Relaxed structures: ScBiO3

Biaxial strain was applied to ScBiO3 in the (100) plane. Positive strain is tensile. The atoms and the rest of the lattice relaxed, so that the only stress is the imposed one.

ScBiO3 (Cc), -1.5% biaxial strain in the (100) plane, relaxed in PBEsol:
{"group": "Cc", "cell": {"a": 9.891, "b": 5.695, "c": 9.858, "beta": 107.99}, "sites": [["Bi", "4a", 0.2665, 0.1984, 0.7628], ["Bi", "4a", 0.4968, 0.3022, 0.5059], ["O", "4a", 0.0521, 0.1839, 0.556], ["O", "4a", 0.2104, 0.1839, 0.2131], ["O", "4a", 0.2792, 0.0333, 0.9663], ["O", "4a", 0.2915, 0.4584, 0.5063], ["O", "4a", 0.4714, 0.04, 0.7631], ["O", "4a", 0.4816, 0.4691, 0.3023], ["Sc", "4a", 0.1313, 0.2433, 0.3844], ["Sc", "4a", 0.3811, 0.2503, 0.1344]]}

ScBiO3 (Cc), -1.5% biaxial strain in the (100) plane, relaxed in r2SCAN:
{"group": "Cc", "cell": {"a": 9.951, "b": 5.746, "c": 9.912, "beta": 107.96}, "sites": [["Bi", "4a", 0.004, 0.1893, 0.9969], ["Bi", "4a", 0.2334, 0.3105, 0.7342], ["O", "4a", 0.0162, 0.0318, 0.1987], ["O", "4a", 0.0299, 0.4618, 0.734], ["O", "4a", 0.2077, 0.0383, 0.9971], ["O", "4a", 0.2218, 0.4678, 0.5324], ["O", "4a", 0.2884, 0.3172, 0.2853], ["O", "4a", 0.4493, 0.3172, 0.9458], ["Sc", "4a", 0.1188, 0.25, 0.3655], ["Sc", "4a", 0.3688, 0.2528, 0.1156]]}

ScBiO3 (Cc), +1.5% biaxial strain in the (100) plane, relaxed in PBEsol:
{"group": "Cc", "cell": {"a": 9.772, "b": 5.869, "c": 10.158, "beta": 109.11}, "sites": [["Bi", "4a", 0.2665, 0.1824, 0.7684], ["Bi", "4a", 0.4973, 0.3186, 0.5001], ["O", "4a", 0.0516, 0.1835, 0.5528], ["O", "4a", 0.2109, 0.1833, 0.2165], ["O", "4a", 0.2784, 0.0318, 0.9697], ["O", "4a", 0.2902, 0.4656, 0.5022], ["O", "4a", 0.4731, 0.032, 0.7675], ["O", "4a", 0.4813, 0.4722, 0.2988], ["Sc", "4a", 0.1314, 0.2472, 0.3843], ["Sc", "4a", 0.3811, 0.2508, 0.1345]]}

ScBiO3 (Cc), +1.5% biaxial strain in the (100) plane, relaxed in r2SCAN:
{"group": "Cc", "cell": {"a": 9.835, "b": 5.921, "c": 10.214, "beta": 108.99}, "sites": [["Bi", "4a", 0.0041, 0.1752, 0.002], ["Bi", "4a", 0.2335, 0.3248, 0.7291], ["O", "4a", 0.0162, 0.031, 0.2015], ["O", "4a", 0.0282, 0.467, 0.7311], ["O", "4a", 0.2094, 0.033, 0.9999], ["O", "4a", 0.2215, 0.4689, 0.5296], ["O", "4a", 0.2874, 0.318, 0.2817], ["O", "4a", 0.4502, 0.3181, 0.9494], ["Sc", "4a", 0.1188, 0.25, 0.3655], ["Sc", "4a", 0.3688, 0.2504, 0.1155]]}

ScBiO3 (Cc), +3% biaxial strain in the (100) plane, relaxed in PBEsol:
{"group": "Cc", "cell": {"a": 9.722, "b": 5.955, "c": 10.308, "beta": 109.66}, "sites": [["Bi", "4a", 0.2658, 0.1735, 0.7716], ["Bi", "4a", 0.4977, 0.3272, 0.4969], ["O", "4a", 0.0514, 0.1844, 0.551], ["O", "4a", 0.2112, 0.1842, 0.2182], ["O", "4a", 0.2783, 0.0298, 0.9719], ["O", "4a", 0.2895, 0.4702, 0.4994], ["O", "4a", 0.4735, 0.0282, 0.77], ["O", "4a", 0.482, 0.4731, 0.2967], ["Sc", "4a", 0.1314, 0.2504, 0.3844], ["Sc", "4a", 0.3811, 0.2507, 0.1345]]}

ScBiO3 (Cc), +3% biaxial strain in the (100) plane, relaxed in r2SCAN:
{"group": "Cc", "cell": {"a": 9.785, "b": 6.009, "c": 10.365, "beta": 109.48}, "sites": [["Bi", "4a", 0.2662, 0.1676, 0.7738], ["Bi", "4a", 0.4961, 0.3325, 0.4952], ["O", "4a", 0.0492, 0.1825, 0.5487], ["O", "4a", 0.2132, 0.1825, 0.2202], ["O", "4a", 0.2784, 0.0305, 0.9721], ["O", "4a", 0.2898, 0.4698, 0.4982], ["O", "4a", 0.4725, 0.0303, 0.7707], ["O", "4a", 0.484, 0.4695, 0.2968], ["Sc", "4a", 0.1312, 0.2519, 0.3845], ["Sc", "4a", 0.3812, 0.25, 0.1345]]}

ScBiO3 (Cc), +3% biaxial strain in the (100) plane, other dimensions held, relaxed in PBEsol:
{"group": "Cc", "cell": {"a": 9.857, "b": 5.955, "c": 10.308, "beta": 109.06}, "sites": [["Bi", "4a", 0.2667, 0.1697, 0.7728], ["Bi", "4a", 0.4964, 0.3307, 0.4958], ["O", "4a", 0.05, 0.1859, 0.5503], ["O", "4a", 0.2125, 0.1858, 0.2189], ["O", "4a", 0.2774, 0.0292, 0.9722], ["O", "4a", 0.29, 0.471, 0.4978], ["O", "4a", 0.4728, 0.0278, 0.7715], ["O", "4a", 0.4836, 0.4729, 0.2965], ["Sc", "4a", 0.1313, 0.2529, 0.3844], ["Sc", "4a", 0.3811, 0.2506, 0.1344]]}

ScBiO3 (Cc), +3% biaxial strain in the (100) plane, other dimensions held, relaxed in r2SCAN:
{"group": "Cc", "cell": {"a": 9.92, "b": 6.009, "c": 10.365, "beta": 108.99}, "sites": [["Bi", "4a", 0.0054, 0.1642, 0.0061], ["Bi", "4a", 0.2322, 0.3358, 0.7249], ["O", "4a", 0.0151, 0.0301, 0.2036], ["O", "4a", 0.0279, 0.4705, 0.7277], ["O", "4a", 0.2098, 0.0294, 0.0034], ["O", "4a", 0.2225, 0.47, 0.5275], ["O", "4a", 0.2851, 0.3159, 0.2787], ["O", "4a", 0.4525, 0.3159, 0.9524], ["Sc", "4a", 0.1188, 0.2501, 0.3655], ["Sc", "4a", 0.3688, 0.2457, 0.1155]]}
